Relaxed structures from a DFT study of Cr on Hf's site in HfO2 (P42/nmc)

They can include metastable forms and reference structures, such as a clean host or a free molecule. Learned potentials proposed many of the starting structures, and made any amorphous part.

A periodic cell (CrHf47O96, charge -4, atomic moments summing to 2.1 μB), relaxed in r2SCAN:
144
Lattice="0 -7.1528 10.4038 7.1528 -10.7293 0 7.1528 10.7293 0" pbc="T T T"
O 0.701 0.866 0.123
O 4.691 0.914 0.156
O 7.967 -6.212 0.307
O 4.519 -6.132 0.298
O 11.636 -2.763 0.332
O 8.226 -2.674 0.323
O 4.493 -2.516 0.286
O 11.675 0.919 0.308
O 4.493 4.325 0.267
O 8.178 4.497 0.302
O 7.973 8.067 0.31
O 8.32 0.921 0.376
Hf 7.93 -8.115 1.178
Hf 0.728 -0.822 1.233
Hf 11.518 -4.602 1.266
Hf 4.378 -4.332 1.288
Hf 7.992 -0.88 1.331
Hf 11.549 -0.924 1.267
Hf 7.973 2.701 1.337
Hf 11.582 2.754 1.26
Hf 7.938 6.269 1.325
Hf 7.967 -4.455 1.355
Hf 4.235 -0.709 1.401
Hf 4.188 2.541 1.412
O 6.222 -7.707 2.202
O 6.158 -4.182 2.248
O 6.167 -0.8 2.224
O 6.145 2.702 2.24
O 9.573 -7.701 2.277
O 2.608 -4.404 2.281
O 9.801 -4.362 2.296
O 13.341 -0.943 2.329
O 9.823 -0.787 2.304
O 9.825 2.778 2.275
O 6.134 6.096 2.264
O 2.431 -0.993 2.369
O 7.812 -9.679 2.662
O 4.351 0.925 2.834
O 4.411 -6.076 2.885
O 0.71 -2.93 2.884
O 11.573 -2.66 2.922
O 8.016 -2.563 2.909
O 8.006 0.973 2.926
O 11.641 0.993 2.888
O 4.345 4.439 2.913
O 8 4.482 2.887
O 7.93 -5.876 3.002
O 4.329 -2.531 2.951
Hf 6.12 0.913 3.824
Hf 6.158 4.457 3.842
Hf 6.214 -9.954 3.927
Hf 9.69 -6.381 3.906
Hf 6.16 -6.289 3.903
Hf 2.638 -6.191 3.883
Hf 9.783 -2.773 3.919
Hf 6.152 -2.655 3.867
Hf 13.312 -2.688 3.933
Hf 2.452 -2.594 3.878
Cr 1.998 0.306 3.901
Hf 9.816 0.883 3.915
O 6.12 -8.105 4.814
O 6.527 -0.844 4.799
O 6.52 2.683 4.811
O 9.845 -4.589 4.928
O 6.244 -4.45 4.86
O 13.399 -4.498 4.878
O 2.799 -4.364 4.903
O 9.865 -0.953 4.873
O 9.924 2.74 4.852
O 6.029 -11.683 4.978
O 9.817 -7.978 5.112
O 2.88 -0.965 5.101
O 4.381 -9.87 5.519
O 7.938 -9.845 5.472
O 7.912 -6.317 5.51
O 11.786 -6.34 5.484
O 4.515 -6.226 5.474
O 8.151 -2.752 5.502
O 11.556 -2.773 5.529
O 0.85 -2.708 5.497
O 8.202 4.53 5.489
O 4.789 -2.6 5.58
O 4.792 0.913 5.563
O 8.323 0.91 5.575
Hf 4.469 -8.044 6.42
Hf 4.506 -4.415 6.425
Hf 8.059 -0.923 6.413
Hf 8.074 -11.641 6.468
Hf 8.139 -8.076 6.525
Hf 11.55 -8.088 6.509
Hf 11.603 -4.573 6.479
Hf 0.895 -4.483 6.537
Hf 8.068 -4.521 6.486
Hf 11.605 -0.957 6.51
Hf 8.04 2.702 6.459
Hf 4.453 -0.84 6.554
O 6.254 -8.043 7.448
O 6.276 -11.659 7.503
O 2.706 -8.01 7.505
O 6.275 -4.506 7.485
O 9.835 -4.463 7.502
O 13.383 -4.543 7.468
O 2.721 -4.43 7.499
O 6.328 -0.852 7.49
O 9.801 -0.873 7.517
O 6.247 2.765 7.458
O 9.812 -11.644 7.586
O 9.845 -8.193 7.609
O 0.913 -6.216 8.044
O 4.47 -6.249 8.034
O 8.04 -13.475 8.108
O 8.043 -9.859 8.087
O 4.481 -9.83 8.085
O 8.117 -6.3 8.089
O 11.554 -6.28 8.064
O 4.501 -2.669 8.1
O 8.058 -2.692 8.083
O 11.625 -2.621 8.107
O 4.48 0.828 8.127
O 8.046 1.024 8.135
Hf 2.7 -6.267 9.048
Hf 6.248 -6.254 9.028
Hf 13.38 -6.262 9.032
Hf 6.255 -13.31 9.133
Hf 2.703 -9.766 9.075
Hf 6.258 -9.762 9.075
Hf 2.706 -2.718 9.087
Hf 6.296 -2.735 9.095
Hf 9.832 -2.605 9.105
Hf 6.278 0.84 9.108
Hf 9.822 -9.862 9.159
Hf 9.837 -6.223 9.19
O 6.212 -15.165 10.024
O 6.588 -8.009 10.011
O 6.591 -4.499 10.015
O 9.905 -11.708 10.123
O 6.305 -11.514 10.099
O 10 -8.059 10.11
O 13.324 -8.077 10.072
O 2.646 -7.994 10.14
O 2.6 -4.512 10.109
O 10.019 -4.399 10.061
O 6.302 -0.953 10.096
O 9.893 -0.794 10.088

A periodic cell (CrHf19O40, charge -4, atomic moments summing to 2.1 μB), relaxed in r2SCAN:
60
Lattice="3.5764 7.1528 -5.2019 3.5764 7.1528 5.2019 7.1528 -3.5764 -5.2019" pbc="T T T"
O 9.851 2.717 -8.173
O 8.087 4.565 -7.448
Hf 9.894 4.404 -6.521
Hf 6.277 4.406 -6.45
O 6.203 2.593 -5.599
O 9.42 2.688 -5.622
O 9.708 6.219 -5.61
O 13.183 9.705 -5.543
O 6.263 6.207 -5.285
O 8.137 8.038 -5.119
O 8.019 0.798 -4.854
O 11.5 7.923 -4.867
O 7.857 4.469 -4.801
O 4.46 4.39 -4.736
Hf 8.062 -1.132 -4.051
Hf 4.319 2.403 -4.033
Hf 11.759 6.025 -3.97
Hf 8.112 6.311 -3.967
Hf 8.003 9.777 -3.992
Hf 8.008 2.628 -3.888
Hf 11.63 9.758 -3.934
Hf 4.623 6.153 -3.745
O 9.779 10.281 -3.071
O 6.312 -0.756 -2.986
O 6.112 2.587 -2.986
O 9.838 2.873 -3.007
O 9.868 6.186 -2.955
O 2.69 3.023 -2.871
O 6.232 10.095 -2.873
O 6.431 6.211 -2.674
O 8.277 8.181 -2.522
O 4.354 0.893 -2.388
O 4.437 8.065 -2.447
O 11.523 8.312 -2.285
O 8.053 1.148 -2.221
O 8.006 4.331 -2.242
Cr 6.352 8.169 -2.217
O 4.506 4.779 -2.058
O 7.984 11.868 -2.078
Hf 6.224 0.905 -1.423
Hf 9.833 4.281 -1.35
Hf 2.624 4.477 -1.272
Hf 2.66 0.743 -1.175
Hf 6.323 4.566 -1.19
Hf 9.857 7.866 -1.247
Hf 6.199 11.47 -1.214
O 10.155 6.08 -0.431
O 2.59 2.595 -0.319
O 6.189 2.719 -0.341
O 6.227 9.709 -0.26
O 6.219 6.046 0.118
O 0.782 0.619 0.16
O 8.328 7.798 0.224
O 8.195 4.483 0.319
O 4.13 7.884 0.276
O 4.115 4.498 0.44
Hf 4.581 6.248 1.438
Hf 7.927 6.214 1.415
O 6.271 6.198 2.625
O 4.56 8.072 2.857

A periodic cell (CrHf47O96, charge -4, atomic moments summing to 2.1 μB), relaxed in r2SCAN:
144
Lattice="0 -7.1528 10.4038 7.1528 -10.7293 0 7.1528 10.7293 0" pbc="T T T"
O 0.649 0.788 0.17
O 4.673 0.865 0.166
O 8.119 -6.357 0.331
O 4.424 -6.214 0.303
O 4.579 -2.669 0.324
O 8.082 -2.731 0.322
O 11.489 -2.716 0.329
O 8.042 0.907 0.314
O 4.423 4.447 0.324
O 8.008 4.566 0.298
O 7.944 8.168 0.314
O 11.457 0.947 0.376
Hf 4.527 2.594 1.232
Hf 8.141 -8.233 1.259
Hf 8.122 -4.558 1.329
Hf 4.508 -4.447 1.349
Hf 8.093 -0.927 1.297
Hf 11.612 -0.908 1.303
Hf 4.554 -0.838 1.258
Hf 8.065 2.727 1.269
Hf 11.636 2.72 1.339
Hf 8.072 6.332 1.311
Hf 11.616 -4.503 1.362
Hf 1.044 -0.807 1.415
O 13.42 -0.811 2.226
O 6.267 3.012 2.195
O 6.318 -7.911 2.261
O 9.91 -7.819 2.338
O 6.32 -4.458 2.304
O 2.705 -4.353 2.288
O 9.852 -4.307 2.339
O 6.297 -0.871 2.289
O 9.824 -0.71 2.324
O 9.824 2.95 2.266
O 6.275 6.468 2.28
O 2.844 -0.987 2.447
O 4.669 1.017 2.749
O 7.979 -9.786 2.842
O 4.491 -6.125 2.925
O 4.562 -2.747 2.939
O 8.09 -2.621 2.914
O 11.595 -2.567 2.921
O 8.043 1.087 2.889
O 11.58 1.087 2.939
O 8.049 4.716 2.915
O 8.126 -6.129 2.953
O 11.626 -6.026 2.992
O 0.939 -2.535 2.97
Cr 2.758 0.976 3.075
Hf 6.322 -6.305 3.841
Hf 6.227 -9.844 3.902
Hf 2.679 -6.205 3.918
Hf 6.339 -2.788 3.927
Hf 13.413 -2.684 3.901
Hf 2.782 -2.587 3.925
Hf 6.288 4.455 3.894
Hf 9.882 -6.46 4.001
Hf 9.852 -2.812 3.977
Hf 6.32 0.785 3.953
Hf 9.809 0.855 3.97
O 5.837 -11.62 4.779
O 5.95 -8.022 4.831
O 6.573 -1.009 4.832
O 6.378 2.66 4.814
O 6.287 -4.573 4.927
O 9.821 -4.627 4.946
O 13.281 -4.475 4.895
O 2.553 -4.341 4.933
O 9.754 -0.956 4.904
O 9.666 2.733 4.854
O 9.85 -8.219 5.013
O 2.64 -1.049 5.204
O 7.606 -9.895 5.534
O 8.027 -6.442 5.492
O 4.255 -6.199 5.527
O 8.108 -2.832 5.536
O 4.605 -2.678 5.515
O 4.836 0.724 5.496
O 8.069 0.867 5.538
O 7.973 4.544 5.493
O 7.714 -13.317 5.572
O 4.226 -9.811 5.579
O 11.61 -6.407 5.553
O 11.458 -2.762 5.55
Hf 11.511 -8.295 6.438
Hf 7.991 2.708 6.439
Hf 8.216 -8.24 6.53
Hf 4.514 -8.014 6.498
Hf 8.068 -4.651 6.484
Hf 11.584 -4.593 6.496
Hf 4.472 -4.451 6.535
Hf 0.861 -4.389 6.485
Hf 8.019 -1 6.471
Hf 11.61 -0.945 6.465
Hf 8.153 -11.548 6.577
Hf 4.318 -0.898 6.583
O 6.324 -7.969 7.449
O 6.171 2.744 7.44
O 6.246 -11.546 7.484
O 2.646 -8.006 7.5
O 2.656 -4.492 7.518
O 6.277 -4.484 7.489
O 13.381 -4.421 7.492
O 9.804 -4.304 7.496
O 6.216 -0.92 7.482
O 9.818 -0.775 7.513
O 9.9 -7.924 7.658
O 9.813 -11.741 7.779
O 0.859 -6.259 8.049
O 8.031 -13.466 8.141
O 8.077 -9.815 8.128
O 4.479 -9.692 8.149
O 4.476 -6.268 8.064
O 8.104 -6.158 8.11
O 4.449 -2.767 8.136
O 8.031 -2.537 8.12
O 11.611 -2.545 8.123
O 4.427 0.849 8.091
O 7.989 0.996 8.116
O 11.564 -6.005 8.177
Hf 2.644 -9.802 9.038
Hf 2.659 -6.32 8.998
Hf 13.376 -6.27 9.048
Hf 6.222 -13.448 9.091
Hf 6.251 -9.888 9.115
Hf 6.294 -6.277 9.058
Hf 6.262 -2.635 9.097
Hf 9.817 -2.63 9.099
Hf 6.23 0.921 9.099
Hf 9.838 -9.886 9.213
Hf 9.838 -6.258 9.189
Hf 2.652 -2.727 9.187
O 13.031 -8.041 9.987
O 6.17 -15.205 10.096
O 6.316 -11.672 10.108
O 6.365 -8.078 10.066
O 2.677 -4.607 10.125
O 6.297 -4.448 10.055
O 9.728 -4.399 10.096
O 6.174 -0.861 10.102
O 9.787 -0.799 10.108
O 9.8 -11.686 10.221
O 9.776 -8.065 10.168
O 2.719 -8.029 10.161

A periodic cell (CrHf47O96, charge -3, atomic moments summing to 2.8 μB), relaxed in r2SCAN:
144
Lattice="0 -7.1528 10.4038 7.1528 -10.7293 0 7.1528 10.7293 0" pbc="T T T"
O 0.88 0.856 0.167
O 4.481 0.889 0.155
O 8.039 -6.29 0.304
O 4.491 -6.225 0.278
O 4.552 -2.663 0.271
O 8.087 -2.687 0.295
O 11.573 -2.691 0.289
O 8.118 0.913 0.3
O 11.536 0.929 0.298
O 4.468 4.443 0.291
O 8.013 4.519 0.274
O 7.971 8.086 0.269
Hf 8.083 -8.137 1.281
Hf 8.058 -4.501 1.308
Hf 11.641 -4.495 1.304
Hf 4.498 -4.434 1.291
Hf 8.085 -0.878 1.307
Hf 11.603 -0.873 1.29
Hf 0.935 -0.845 1.315
Hf 4.48 -0.832 1.277
Hf 4.463 2.604 1.288
Hf 8.07 2.721 1.278
Hf 11.612 2.717 1.302
Hf 8.051 6.306 1.285
O 9.849 -7.807 2.223
O 2.713 -1.128 2.211
O 6.274 -7.988 2.266
O 6.268 -4.47 2.275
O 9.849 -4.506 2.317
O 2.692 -4.416 2.272
O 6.275 -0.965 2.266
O 9.845 -0.881 2.325
O 13.413 -0.936 2.253
O 9.834 2.694 2.285
O 6.268 2.755 2.263
O 6.277 6.295 2.272
O 8.038 -9.836 2.701
O 4.524 0.893 2.673
O 4.448 -6.222 2.865
O 8.023 -6.186 2.935
O 0.875 -2.693 2.912
O 4.521 -2.739 2.906
O 8.086 -2.722 2.889
O 11.602 -2.717 2.884
O 8.041 0.882 2.873
O 11.627 0.905 2.872
O 4.53 4.548 2.91
O 8.081 4.524 2.855
Hf 6.331 -9.833 3.767
Hf 9.863 -6.306 3.787
Hf 2.712 -2.609 3.803
Hf 6.196 0.901 3.777
Hf 6.234 -6.271 3.907
Hf 2.687 -6.178 3.91
Hf 9.849 -2.769 3.931
Hf 6.305 -2.666 3.907
Hf 13.391 -2.659 3.901
Hf 9.832 0.877 3.944
Hf 6.316 4.465 3.902
Cr 9.807 -9.81 4.73
O 5.975 -11.578 4.802
O 5.976 -8.089 4.803
O 6.443 -0.851 4.835
O 6.512 2.651 4.803
O 9.8 -4.596 4.932
O 6.221 -4.465 4.888
O 13.41 -4.458 4.885
O 2.649 -4.345 4.894
O 9.809 -0.981 4.876
O 9.804 2.758 4.85
O 2.669 -0.989 5.029
O 9.805 -7.9 5.055
O 7.814 -9.831 5.391
O 4.652 0.931 5.371
O 7.853 -13.308 5.525
O 7.808 -6.346 5.544
O 11.786 -6.333 5.511
O 4.395 -6.185 5.463
O 8.044 -2.751 5.497
O 11.557 -2.756 5.5
O 4.595 -2.595 5.512
O 8.258 0.883 5.543
O 8.069 4.55 5.459
O 4.197 -9.837 5.556
Hf 4.471 -8.02 6.421
Hf 8.036 2.707 6.417
Hf 8.037 -4.555 6.489
Hf 11.628 -4.546 6.491
Hf 0.875 -4.383 6.46
Hf 4.481 -4.391 6.474
Hf 8.032 -0.918 6.451
Hf 11.627 -0.91 6.451
Hf 4.387 -0.801 6.51
Hf 8.148 -11.55 6.556
Hf 8.136 -8.111 6.553
Hf 11.509 -8.092 6.553
O 6.23 2.644 7.439
O 6.282 -11.583 7.453
O 6.268 -8.09 7.455
O 2.677 -8.03 7.475
O 2.67 -4.488 7.471
O 6.254 -4.478 7.492
O 9.834 -4.458 7.499
O 13.41 -4.464 7.495
O 6.22 -0.854 7.464
O 9.824 -0.926 7.493
O 9.859 -11.762 7.656
O 9.823 -7.904 7.678
O 0.872 -6.288 8.017
O 4.481 -6.277 8.016
O 8.048 -13.45 8.11
O 4.466 -9.852 8.092
O 8.09 -9.84 8.081
O 8.044 -6.205 8.108
O 11.62 -6.213 8.099
O 4.474 -2.773 8.114
O 8.024 -2.657 8.085
O 11.64 -2.654 8.091
O 4.418 0.907 8.066
O 8.036 0.9 8.091
Hf 2.674 -9.813 9.048
Hf 2.676 -6.288 8.997
Hf 13.428 -6.254 9.046
Hf 6.236 -6.249 9.045
Hf 6.263 -13.423 9.103
Hf 6.233 -9.825 9.083
Hf 2.689 -2.708 9.136
Hf 6.257 -2.688 9.102
Hf 9.832 -2.624 9.05
Hf 6.261 0.911 9.07
Hf 9.833 -9.846 9.193
Hf 9.83 -6.23 9.154
O 13.289 -8.024 10.047
O 6.238 -15.223 10.085
O 6.302 -11.621 10.072
O 2.701 -8.045 10.068
O 6.321 -8.022 10.062
O 2.66 -4.536 10.079
O 6.298 -4.485 10.084
O 9.813 -4.391 10.096
O 6.204 -0.881 10.071
O 9.824 -0.847 10.092
O 9.824 -11.651 10.164
O 9.837 -8.048 10.166

A periodic cell (CrHf19O40, charge -3, atomic moments summing to 2.7 μB), relaxed in r2SCAN:
60
Lattice="3.5764 7.1528 -5.2019 3.5764 7.1528 5.2019 7.1528 -3.5764 -5.2019" pbc="T T T"
O 9.899 2.619 -8.15
O 8.147 4.347 -7.496
Hf 9.996 4.457 -6.635
Hf 6.427 4.487 -6.432
O 9.559 6.239 -5.709
O 9.575 2.737 -5.599
O 6.298 2.63 -5.545
O 6.263 6.383 -5.46
O 13.212 9.717 -5.547
O 8.069 8.158 -5.14
O 4.564 4.496 -4.904
O 8.124 0.832 -4.818
O 7.836 4.492 -4.807
O 11.24 7.988 -4.769
Hf 4.483 2.676 -3.956
Hf 8.127 6.392 -4.041
Hf 8.189 -0.996 -3.9
Hf 8.117 2.685 -3.905
Hf 8.122 9.837 -3.921
Hf 11.691 9.84 -3.919
Hf 11.757 6.218 -3.812
Hf 4.644 6.26 -3.795
O 6.34 -0.932 -3.017
O 9.96 2.645 -2.956
O 9.848 6.033 -3.002
O 6.238 2.678 -2.934
O 6.441 6.005 -2.932
O 9.886 9.913 -2.905
O 6.363 10.072 -2.934
O 2.799 2.812 -2.746
O 8.197 8.046 -2.66
O 4.566 0.888 -2.509
O 4.613 8.008 -2.404
O 11.622 7.957 -2.272
O 8.209 11.731 -2.289
O 8.083 0.965 -2.229
O 8.118 4.159 -2.226
O 4.503 4.57 -2.236
Hf 2.846 0.896 -1.441
Hf 6.342 4.522 -1.383
Hf 9.756 8.068 -1.432
Hf 6.396 11.622 -1.426
Hf 6.316 0.961 -1.292
Hf 9.88 4.418 -1.294
Hf 2.677 4.47 -1.198
O 9.752 6.282 -0.437
Cr 6.146 8.09 -0.447
O 2.579 2.575 -0.278
O 6.212 2.786 -0.307
O 6.245 6.165 -0.166
O 6.164 10.025 -0.158
O 8.106 8.099 0.079
O 4.206 8.051 0.239
O 0.676 0.818 0.293
O 4.273 4.522 0.346
O 8.131 4.488 0.319
Hf 8.131 6.335 1.202
Hf 4.686 6.296 1.382
O 6.455 6.16 2.435
O 4.573 8.011 2.886

A periodic cell (CrHf47O96, charge -3, atomic moments summing to 2.8 μB), relaxed in r2SCAN:
144
Lattice="0 -7.1528 10.4038 7.1528 -10.7293 0 7.1528 10.7293 0" pbc="T T T"
O 4.484 0.886 0.125
O 0.828 0.867 0.218
O 8.037 -6.313 0.307
O 4.438 -6.217 0.274
O 4.552 -2.674 0.276
O 8.065 -2.697 0.294
O 11.545 -2.697 0.293
O 8.098 0.91 0.287
O 11.485 0.93 0.317
O 4.471 4.445 0.299
O 7.995 4.525 0.281
O 7.95 8.115 0.278
Hf 8.127 -8.117 1.341
Hf 8.059 -4.495 1.288
Hf 11.647 -4.498 1.315
Hf 4.51 -4.44 1.306
Hf 8.072 -0.879 1.286
Hf 11.594 -0.868 1.302
Hf 4.533 -0.823 1.252
Hf 4.51 2.59 1.271
Hf 8.067 2.722 1.263
Hf 11.599 2.73 1.296
Hf 8.062 6.317 1.28
Hf 0.992 -0.838 1.359
O 9.92 -7.839 2.241
O 2.787 -1.15 2.216
O 13.426 -0.912 2.25
O 6.26 -8.085 2.256
O 6.282 -4.61 2.272
O 9.838 -4.545 2.303
O 2.692 -4.428 2.272
O 6.287 -1.057 2.266
O 9.811 -0.963 2.321
O 9.811 2.658 2.286
O 6.287 2.789 2.274
O 6.294 6.329 2.28
O 4.61 0.875 2.629
O 8.102 -9.857 2.77
O 4.427 -6.28 2.86
O 8.034 -6.345 2.944
O 4.548 -2.85 2.919
O 8.055 -2.819 2.896
O 0.899 -2.652 2.917
O 11.599 -2.729 2.893
O 8.008 0.848 2.854
O 11.577 0.836 2.891
O 8.075 4.541 2.861
O 4.545 4.595 2.911
Hf 6.316 -9.842 3.751
Hf 9.894 -6.31 3.792
Hf 2.756 -2.625 3.809
Hf 6.21 0.912 3.829
Hf 6.235 -6.299 3.9
Hf 2.679 -6.189 3.914
Hf 9.834 -2.757 3.917
Hf 6.307 -2.686 3.927
Hf 13.41 -2.639 3.889
Hf 9.796 0.875 3.937
Hf 6.319 4.5 3.9
Cr 9.726 -9.806 4.713
O 5.87 -11.578 4.787
O 5.839 -8.114 4.768
O 6.362 2.689 4.837
O 9.679 2.741 4.846
O 9.677 -4.598 4.908
O 6.148 -4.5 4.885
O 2.545 -4.353 4.89
O 13.356 -4.427 4.893
O 9.649 -0.977 4.86
O 6.297 -0.871 4.857
O 2.618 -0.988 5.01
O 9.756 -7.896 5.069
O 7.718 -9.821 5.409
O 4.561 0.94 5.355
O 7.771 -13.277 5.54
O 11.689 -6.287 5.504
O 4.287 -6.203 5.472
O 7.931 -2.758 5.516
O 11.43 -2.747 5.516
O 4.491 -2.635 5.515
O 8.071 0.887 5.516
O 7.981 4.552 5.478
O 4.067 -9.855 5.587
O 7.702 -6.384 5.56
Hf 4.447 -8.04 6.429
Hf 0.855 -4.355 6.45
Hf 8.007 2.715 6.422
Hf 11.533 -8.067 6.518
Hf 8.02 -4.579 6.467
Hf 11.611 -4.516 6.518
Hf 4.466 -4.423 6.496
Hf 8.005 -0.924 6.463
Hf 11.614 -0.908 6.468
Hf 4.386 -0.803 6.468
Hf 8.161 -11.523 6.567
Hf 8.145 -8.12 6.591
O 6.239 -8.147 7.445
O 6.263 -11.557 7.456
O 2.633 -8.054 7.477
O 2.635 -4.527 7.474
O 6.248 -4.54 7.494
O 9.798 -4.49 7.494
O 13.399 -4.445 7.502
O 6.179 -0.937 7.475
O 9.791 -0.943 7.489
O 6.208 2.636 7.456
O 9.879 -11.795 7.641
O 9.867 -7.929 7.68
O 0.843 -6.313 8.048
O 4.463 -6.315 8.004
O 4.418 0.875 8.048
O 8.038 -13.449 8.11
O 4.427 -9.87 8.111
O 8.094 -9.846 8.095
O 8.04 -6.289 8.096
O 11.622 -6.186 8.108
O 4.458 -2.872 8.141
O 8.008 -2.681 8.097
O 11.62 -2.66 8.09
O 7.997 0.855 8.091
Hf 2.656 -6.28 8.993
Hf 6.227 -6.245 9.033
Hf 6.248 -13.433 9.099
Hf 2.631 -9.804 9.054
Hf 6.213 -9.84 9.071
Hf 13.411 -6.247 9.083
Hf 2.673 -2.717 9.141
Hf 6.237 -2.668 9.103
Hf 9.807 -2.613 9.059
Hf 6.228 0.925 9.085
Hf 9.851 -9.847 9.188
Hf 9.832 -6.236 9.15
O 13.202 -8.022 10.045
O 6.16 -15.206 10.087
O 9.804 -11.658 10.15
O 6.294 -11.634 10.075
O 2.669 -8.034 10.079
O 6.304 -8.026 10.058
O 2.645 -4.55 10.095
O 6.29 -4.49 10.084
O 9.779 -4.39 10.086
O 6.188 -0.871 10.083
O 9.773 -0.835 10.091
O 9.815 -8.053 10.163

A periodic cell (CrHf19O40, charge -3, atomic moments summing to 2.8 μB), relaxed in r2SCAN:
60
Lattice="3.5764 7.1528 -5.2019 3.5764 7.1528 5.2019 7.1528 -3.5764 -5.2019" pbc="T T T"
O 9.928 2.505 -8.116
O 8.256 4.424 -7.613
Hf 6.425 4.38 -6.63
Hf 9.904 4.505 -6.332
O 6.493 2.601 -5.746
O 9.636 2.628 -5.609
O 9.917 6.378 -5.488
O 13.557 9.843 -5.487
O 6.232 6.038 -5.358
O 8.086 0.741 -4.976
O 11.754 8.094 -4.979
O 4.381 4.281 -4.905
O 8.132 4.519 -4.934
O 7.959 7.904 -4.934
O 4.858 7.947 -4.649
Hf 8.043 2.604 -4.046
Hf 4.513 6.062 -3.951
Hf 11.578 6.296 -4.018
Hf 8.072 9.76 -4.045
Hf 4.33 2.538 -3.861
Hf 11.733 9.795 -3.862
Hf 8.07 -0.977 -3.793
Hf 7.998 6.232 -3.751
O 6.23 2.399 -3.156
O 9.873 10.247 -3.173
O 9.793 2.724 -2.958
O 6.373 10.094 -2.966
O 6.199 -0.693 -2.927
O 2.539 2.816 -2.925
O 9.857 6.083 -2.836
O 6.207 6.296 -2.727
O 8.279 8.215 -2.494
O 7.854 4.282 -2.437
O 11.481 8.116 -2.403
O 8.09 0.908 -2.325
O 4.329 1.066 -2.285
O 4.531 4.356 -2.316
O 4.416 8.293 -2.181
O 8.109 11.848 -2.188
Hf 6.216 0.935 -1.504
Hf 9.665 4.341 -1.457
Cr 6.303 7.983 -1.5
Hf 2.63 4.41 -1.346
Hf 6.307 11.475 -1.292
Hf 6.21 4.623 -1.167
Hf 9.791 7.768 -1.209
Hf 2.665 0.716 -1.115
O 6.074 2.666 -0.464
O 2.809 2.633 -0.357
O 6.214 9.642 -0.302
O 10.076 5.959 -0.188
O 6.201 6.276 -0.005
O 8.024 4.351 0.146
O 4.399 4.544 0.301
O 8.318 7.97 0.313
O 4.162 7.987 0.51
Hf 8.074 6.145 1.163
Hf 4.597 6.238 1.485
O 6.444 6.226 2.46
O 4.499 7.852 3.082

A periodic cell (CrHf47O96, charge -3, atomic moments summing to 2.8 μB), relaxed in r2SCAN:
144
Lattice="0 -7.1528 10.4038 7.1528 -10.7293 0 7.1528 10.7293 0" pbc="T T T"
O 4.503 0.882 0.227
O 4.492 -6.28 0.291
O 8.075 -6.265 0.31
O 4.511 -2.665 0.277
O 8.048 -2.672 0.327
O 11.612 -2.657 0.312
O 0.972 0.899 0.271
O 8.013 0.913 0.287
O 11.64 0.899 0.297
O 4.472 4.543 0.27
O 8.071 4.487 0.295
O 8.103 8.071 0.338
Hf 4.468 2.675 1.245
Hf 8.037 -8.069 1.323
Hf 4.446 -4.468 1.297
Hf 8.057 -4.487 1.318
Hf 0.874 -0.863 1.338
Hf 4.47 -0.867 1.278
Hf 8.027 -0.881 1.315
Hf 11.572 -0.882 1.344
Hf 8.021 2.691 1.306
Hf 11.583 2.669 1.324
Hf 8.024 6.256 1.306
Hf 11.579 -4.445 1.367
O 9.84 -7.797 2.216
O 6.244 3.023 2.185
O 6.236 -7.912 2.286
O 2.655 -4.455 2.282
O 6.261 -4.455 2.284
O 9.802 -4.316 2.32
O 6.222 -0.901 2.33
O 13.388 -0.85 2.278
O 9.788 -0.708 2.289
O 9.796 2.769 2.301
O 6.253 6.42 2.295
O 2.721 -0.852 2.353
O 7.984 -9.755 2.84
O 4.456 -2.791 2.803
O 4.572 1.134 2.756
O 4.438 -6.163 2.898
O 8.051 -6.189 2.924
O 11.586 -6.077 2.937
O 8.032 -2.604 2.939
O 11.564 -2.593 2.909
O 7.944 1.003 2.897
O 11.599 0.998 2.902
O 8.03 4.614 2.908
O 0.907 -2.547 2.971
Cr 2.775 0.746 3.716
Hf 6.266 -9.839 3.9
Hf 9.835 -6.489 3.943
Hf 6.244 -6.254 3.861
Hf 2.647 -6.155 3.907
Hf 6.202 -2.696 3.857
Hf 13.386 -2.702 3.917
Hf 2.75 -2.539 3.9
Hf 9.773 0.9 3.928
Hf 6.239 4.412 3.882
Hf 9.799 -2.803 3.984
Hf 6.149 0.738 3.955
O 5.926 -11.628 4.809
O 6.386 2.635 4.82
O 9.85 -8.285 4.929
O 6.109 -8.016 4.881
O 9.841 -4.634 4.91
O 6.381 -4.48 4.888
O 13.292 -4.516 4.896
O 2.548 -4.339 4.906
O 6.564 -1.013 4.947
O 9.85 -0.92 4.864
O 9.792 2.763 4.879
O 2.513 -0.975 5.162
O 4.537 -2.738 5.434
O 4.301 -9.797 5.533
O 8.067 -6.395 5.487
O 11.607 -6.397 5.498
O 4.394 -6.178 5.48
O 11.503 -2.768 5.521
O 8.179 0.875 5.545
O 8.011 4.51 5.488
O 7.706 -13.377 5.585
O 7.675 -9.916 5.579
O 8.273 -2.773 5.595
O 4.776 0.836 5.602
Hf 4.41 -0.953 6.443
Hf 11.586 -0.917 6.42
Hf 8.017 2.686 6.438
Hf 8.014 -8.166 6.49
Hf 11.557 -8.147 6.539
Hf 4.425 -8.021 6.472
Hf 8.051 -4.586 6.466
Hf 11.589 -4.565 6.465
Hf 0.837 -4.449 6.486
Hf 8.041 -0.949 6.519
Hf 8.073 -11.639 6.605
Hf 4.436 -4.47 6.552
O 6.178 -11.602 7.504
O 9.772 -8.075 7.535
O 2.632 -7.986 7.506
O 6.234 -8.007 7.496
O 6.259 -4.478 7.472
O 9.818 -4.517 7.521
O 13.364 -4.487 7.508
O 2.628 -4.448 7.492
O 6.208 -0.908 7.518
O 9.851 -0.882 7.53
O 6.25 2.69 7.48
O 9.862 -11.603 7.641
O 8.032 -13.367 8.133
O 8.029 -9.858 8.127
O 4.436 -9.728 8.102
O 11.589 -6.301 8.097
O 0.857 -6.227 8.088
O 4.442 -6.217 8.066
O 8.028 -6.241 8.098
O 4.445 -2.727 8.07
O 11.598 -2.718 8.102
O 8.031 -2.635 8.132
O 8.025 0.883 8.118
O 4.439 0.977 8.147
Hf 6.207 -13.423 9.104
Hf 2.66 -9.834 9.098
Hf 6.196 -9.847 9.098
Hf 2.639 -6.278 9.079
Hf 6.228 -6.262 9.082
Hf 13.384 -6.264 9.08
Hf 9.798 -6.244 9.103
Hf 2.675 -2.662 9.149
Hf 9.824 -2.672 9.099
Hf 6.234 -2.635 9.095
Hf 6.244 0.909 9.097
Hf 9.816 -9.834 9.162
O 6.3 -15.219 10.097
O 6.254 -11.63 10.093
O 2.72 -8.046 10.119
O 6.279 -8.046 10.106
O 9.814 -8.026 10.133
O 13.466 -8.037 10.1
O 2.75 -4.478 10.073
O 6.23 -4.456 10.057
O 9.832 -4.473 10.111
O 6.308 -0.863 10.11
O 9.884 -0.886 10.106
O 9.811 -11.612 10.177
